Relaxed structures: MoVS4

In MoVS4, one Mo atom in 4 was replaced by Fe or Nb. All runs used one cell of 24 atoms, in which the atoms and the lattice relaxed.

Fe substituting for Mo in MoVS4 (P-6m2), 1 in 4, spin-polarized, relaxed in PBE+D3(BJ) (VASP):
{"group": "P-6m2", "cell": {"a": 6.269, "c": 11.689}, "sites": [["Fe", "1a", 0, 0, 0], ["Mo", "3j", 0.0031, 0.5015, 0], ["S", "2g", 0, 0, 0.374], ["S", "2h", "1/3", "2/3", 0.1354], ["S", "6n", 0.3199, 0.1599, 0.129], ["S", "6n", 0.5003, 0.0005, 0.3734], ["V", "1d", "1/3", "2/3", 0.5], ["V", "3k", 0.3333, 0.1667, 0.5]]}

Nb substituting for Mo in MoVS4 (P-6m2), 1 in 4, spin-polarized, relaxed in PBE+D3(BJ) (VASP):
{"group": "P-6m2", "cell": {"a": 6.338, "c": 11.71}, "sites": [["Mo", "3j", 0.5007, 0.0013, 0], ["Nb", "1a", 0, 0, 0], ["S", "2g", 0, 0, 0.3743], ["S", "2h", "1/3", "2/3", 0.1318], ["S", "6n", 0.0001, 0.5001, 0.3742], ["S", "6n", 0.3382, 0.1691, 0.134], ["V", "1d", "1/3", "2/3", 0.5], ["V", "3k", 0.3333, 0.1666, 0.5]]}
